Orthorhombic AuInAsCl from first principles

AuInAsCl was modelled from AuInPCl (Pmn21; itself made from SnS by substitution) by replacing P by As.

VASP relaxed the cell in PBE+D3(BJ), with PBE PAW potentials (Cl, As, In_d, Au), a 450 eV cutoff, Gaussian smearing of 0.1 eV.

Computing times, on virtual CPUs of a shared server
Method | k-points | One run
PBE+D3(BJ) (VASP) | 10×4×8 | 3.9 min on 2 CPUs
One run is the wall time to compute the 8-atom cell from scratch, at fixed geometry with those k-points, plus any analysis of its bands, orbitals and charges, which differs between methods.

The density of states is a broadened average over interpolated bands, and can be 20% or more from the value at the Fermi level itself.

Method | Formation energy (eV/atom) | Volume per atom (Å³) | Density of states at E_F (states/eV per atom)
PBE+D3(BJ) | −0.176 | 23.13 | 0.21

It has no band gap in PBE+D3(BJ).

The crystal is orthorhombic (Pmn21). Its primitive cell in extended XYZ format, in Å:
8
Lattice="4.053 0 0 0 9.1664 0 0 0 4.9809" pbc="T T T"
As 0 3.558 0.004
As 2.027 5.608 2.495
Cl 2.027 0.52 0.043
Cl 0 8.647 2.534
In 2.027 2.995 3.281
In 0 6.171 0.79
Au 0 1.751 1.653
Au 2.027 7.416 4.143